Relaxed structures: Fe5Co4Ni

Shear strain was applied to Fe5Co4Ni between [100] and [001]. The strain is the decrease of the right angle between them, in hundredths of a radian. Indices refer to the conventional cell of the ordered crystal (P4/m). On the cubic axes of the simpler crystal in which Co and Ni aren't told apart, [001] is of the type <100> and [100] is of the type <210>. Only the atoms relaxed in the strained cells.

Fe5Co4Ni (P4/m), +1.5% shear strain between [100] and [001], spin-polarized, relaxed in PBEsol (VASP):
{"group": "P-1", "cell": {"a": 2.822, "b": 6.231, "c": 6.231, "alpha": 90.0, "beta": 90.86, "gamma": 90.0}, "sites": [["Co", "2i", 0.4997, 0.1997, 0.603], ["Co", "2i", 0.4999, 0.397, 0.1998], ["Fe", "1g", 0, 0.5, 0.5], ["Fe", "2i", 0.0001, 0.6972, 0.1004], ["Fe", "2i", 0.0003, 0.1004, 0.3027], ["Ni", "1d", 0.5, 0, 0]]}

Fe5Co4Ni (P4/m), +3% shear strain between [100] and [001], spin-polarized, relaxed in PBEsol (VASP):
{"group": "P-1", "cell": {"a": 2.822, "b": 6.231, "c": 6.232, "alpha": 90.0, "beta": 91.72, "gamma": 90.0}, "sites": [["Co", "2i", 0.4994, 0.1997, 0.6029], ["Co", "2i", 0.4997, 0.397, 0.1998], ["Fe", "1g", 0, 0.5, 0.5], ["Fe", "2i", 0.0003, 0.6972, 0.1005], ["Fe", "2i", 0.0006, 0.1004, 0.3026], ["Ni", "1d", 0.5, 0, 0]]}

Fe5Co4Ni (P4/m), +4.5% shear strain between [100] and [001], spin-polarized, relaxed in PBEsol (VASP):
{"group": "P-1", "cell": {"a": 2.823, "b": 6.231, "c": 6.233, "alpha": 90.0, "beta": 92.58, "gamma": 90.0}, "sites": [["Co", "2i", 0.4991, 0.1997, 0.6028], ["Co", "2i", 0.4995, 0.3971, 0.1998], ["Fe", "1g", 0, 0.5, 0.5], ["Fe", "2i", 0.0003, 0.6972, 0.1005], ["Fe", "2i", 0.0007, 0.1004, 0.3025], ["Ni", "1d", 0.5, 0, 0]]}
